Relaxed structures: ScAu2Sb

In ScAu2Sb, every Au atom was replaced by Zn or Pd. Each began in the structure of ScAu2Sb, and the atoms and the lattice relaxed within its symmetry.

ScAu2Sb (I4/mmm), relaxed in PBEsol (our DFT code):
{"group": "I4/mmm", "cell": {"a": 4.201, "c": 8.751}, "sites": [["Au", "4d", 0, 0.5, 0.25], ["Sb", "2b", 0, 0, 0.5], ["Sc", "2a", 0, 0, 0]]}

ScAu2Sb (I4/mmm), relaxed in LDA (GPAW):
{"group": "I4/mmm", "cell": {"a": 4.17, "c": 8.662}, "sites": [["Au", "4d", 0, 0.5, 0.25], ["Sb", "2b", 0, 0, 0.5], ["Sc", "2a", 0, 0, 0]]}

ScAu2Sb (I4/mmm), relaxed in mBEEF (VASP):
{"group": "I4/mmm", "cell": {"a": 4.266, "c": 8.54}, "sites": [["Au", "4d", 0, 0.5, 0.25], ["Sb", "2b", 0, 0, 0.5], ["Sc", "2a", 0, 0, 0]]}

ScAu2Sb (I4/mmm), relaxed in r2SCAN+SOC (our DFT code):
{"group": "I4/mmm", "cell": {"a": 4.219, "c": 8.887}, "sites": [["Au", "4d", 0, 0.5, 0.25], ["Sb", "2b", 0, 0, 0.5], ["Sc", "2a", 0, 0, 0]]}

ScZn2Sb (I4/mmm), unstable to distortion according to a learned potential, relaxed in r2SCAN (our DFT code):
{"group": "I4/mmm", "cell": {"a": 3.991, "c": 9.714}, "sites": [["Sb", "2b", 0, 0, 0.5], ["Sc", "2a", 0, 0, 0], ["Zn", "4d", 0, 0.5, 0.25]]}

ScZn2Sb (I4/mmm), unstable to distortion according to a learned potential, relaxed in PBEsol (our DFT code):
{"group": "I4/mmm", "cell": {"a": 3.98, "c": 9.41}, "sites": [["Sb", "2b", 0, 0, 0.5], ["Sc", "2a", 0, 0, 0], ["Zn", "4d", 0, 0.5, 0.25]]}

ScZn2Sb (I4/mmm), unstable to distortion according to a learned potential, relaxed in LDA (GPAW):
{"group": "I4/mmm", "cell": {"a": 3.932, "c": 9.253}, "sites": [["Sb", "2b", 0, 0, 0.5], ["Sc", "2a", 0, 0, 0], ["Zn", "4d", 0, 0.5, 0.25]]}

ScZn2Sb (I4/mmm), unstable to distortion according to a learned potential, relaxed in mBEEF (VASP):
{"group": "I4/mmm", "cell": {"a": 4.017, "c": 9.501}, "sites": [["Sb", "2b", 0, 0, 0.5], ["Sc", "2a", 0, 0, 0], ["Zn", "4d", 0, 0.5, 0.25]]}

ScZn2Sb (I4/mmm), unstable to distortion according to a learned potential, relaxed in r2SCAN+SOC (our DFT code):
{"group": "I4/mmm", "cell": {"a": 3.987, "c": 9.741}, "sites": [["Sb", "2b", 0, 0, 0.5], ["Sc", "2a", 0, 0, 0], ["Zn", "4d", 0, 0.5, 0.25]]}

ScPd2Sb (I4/mmm), relaxed in PBEsol (our DFT code):
{"group": "I4/mmm", "cell": {"a": 4.283, "c": 7.53}, "sites": [["Pd", "4d", 0, 0.5, 0.25], ["Sb", "2b", 0, 0, 0.5], ["Sc", "2a", 0, 0, 0]]}

ScPd2Sb (I4/mmm), relaxed in LDA (GPAW):
{"group": "I4/mmm", "cell": {"a": 4.228, "c": 7.502}, "sites": [["Pd", "4d", 0, 0.5, 0.25], ["Sb", "2b", 0, 0, 0.5], ["Sc", "2a", 0, 0, 0]]}

ScPd2Sb (I4/mmm), relaxed in mBEEF (VASP) (doubtful: it relaxed to a cell whose proportions differ from the given one's by over 8%):
{"group": "I4/mmm", "cell": {"a": 4.486, "c": 6.946}, "sites": [["Pd", "4d", 0, 0.5, 0.25], ["Sb", "2b", 0, 0, 0.5], ["Sc", "2a", 0, 0, 0]]}

ScPd2Sb (I4/mmm), relaxed in r2SCAN+SOC (our DFT code):
{"group": "I4/mmm", "cell": {"a": 4.31, "c": 7.619}, "sites": [["Pd", "4d", 0, 0.5, 0.25], ["Sb", "2b", 0, 0, 0.5], ["Sc", "2a", 0, 0, 0]]}

ScZn2Sb (I4/mmm), held on the lattice of ScAu2Sb, relaxed in r2SCAN (our DFT code):
{"group": "I4/mmm", "cell": {"a": 4.231, "c": 8.901}, "sites": [["Sb", "2b", 0, 0, 0.5], ["Sc", "2a", 0, 0, 0], ["Zn", "4d", 0, 0.5, 0.25]]}

ScZn2Sb (I4/mmm), held on the lattice of ScAu2Sb, relaxed in PBEsol (our DFT code):
{"group": "I4/mmm", "cell": {"a": 4.201, "c": 8.751}, "sites": [["Sb", "2b", 0, 0, 0.5], ["Sc", "2a", 0, 0, 0], ["Zn", "4d", 0, 0.5, 0.25]]}

ScZn2Sb (I4/mmm), held on the lattice of ScAu2Sb, relaxed in LDA (GPAW):
{"group": "I4/mmm", "cell": {"a": 4.17, "c": 8.66}, "sites": [["Sb", "2b", 0, 0, 0.5], ["Sc", "2a", 0, 0, 0], ["Zn", "4d", 0, 0.5, 0.25]]}

ScZn2Sb (I4/mmm), held on the lattice of ScAu2Sb, relaxed in mBEEF (VASP):
{"group": "I4/mmm", "cell": {"a": 4.266, "c": 8.541}, "sites": [["Sb", "2b", 0, 0, 0.5], ["Sc", "2a", 0, 0, 0], ["Zn", "4d", 0, 0.5, 0.25]]}

ScZn2Sb (I4/mmm), held on the lattice of ScAu2Sb, relaxed in r2SCAN+SOC (our DFT code):
{"group": "I4/mmm", "cell": {"a": 4.219, "c": 8.886}, "sites": [["Sb", "2b", 0, 0, 0.5], ["Sc", "2a", 0, 0, 0], ["Zn", "4d", 0, 0.5, 0.25]]}
